Monoclinic Nb4CoPt3Si4 from first principles

Nb4CoPt3Si4 was built from NbCoGe (Pnma) by replacing 75% of the Co by Pt in an ordered pattern, then replacing Ge by Si.

Method
r2SCAN: meta-GGA DFT (VASP), gave the structure
MACE-MPA-0: machine-learned potential, relaxed for itself

Computing times, on virtual CPUs of a shared Intel Xeon server
Method | k-points | One run
r2SCAN (VASP) | 5×8×4 | not given
r2SCAN (GPAW) | 5×8×4 | 11 min on 8 CPUs
MS-PBEl (VASP) | 5×8×4 | not given
MACE-MPA-0 | n/a | under 1 s on 1 CPU
One run is the wall time to compute the 12-atom cell from scratch, at fixed geometry with those k-points, plus any analysis of its bands, orbitals and charges, which differs between methods.

The properties listed below are for a state with no moment on Co. The density of states is a broadened average over interpolated bands, and can be 20% or more from the value at the Fermi level itself.

Structure
The crystal is monoclinic (Pm). Its primitive cell in POSCAR format:
Nb4CoPt3Si4
1.0
6.4152 0 0.0212
0 3.7589 0
0.0247 0 7.3037
Pt Co Si Nb
3 1 4 4
Direct
0.6442 0.25 0.0611
0.8496 0.75 0.5629
0.1521 0.25 0.4329
0.3573 0.75 0.9431
0.7663 0.25 0.3723
0.2353 0.75 0.6428
0.7231 0.75 0.8727
0.2725 0.25 0.1127
0.5204 0.25 0.6724
0.4685 0.75 0.3309
0.9778 0.75 0.1609
0.0329 0.25 0.8353

Stability
At 0 K, MACE-MPA-0 finds no imaginary vibration in a supercell of 48 atoms.

Properties
Formation energy (eV/atom): r2SCAN gives −0.825, MACE-MPA-0 gives −0.809
Volume per atom (Å³): r2SCAN gives 14.68, MACE-MPA-0 gives 14.81
Bulk modulus (GPa): MACE-MPA-0 gives 260
Density of states within 0.4 eV of E_F (states/eV per atom): r2SCAN gives 0.53

It has no band gap in r2SCAN, and the states at the Fermi level are mainly Nb d, Co d and Pt d.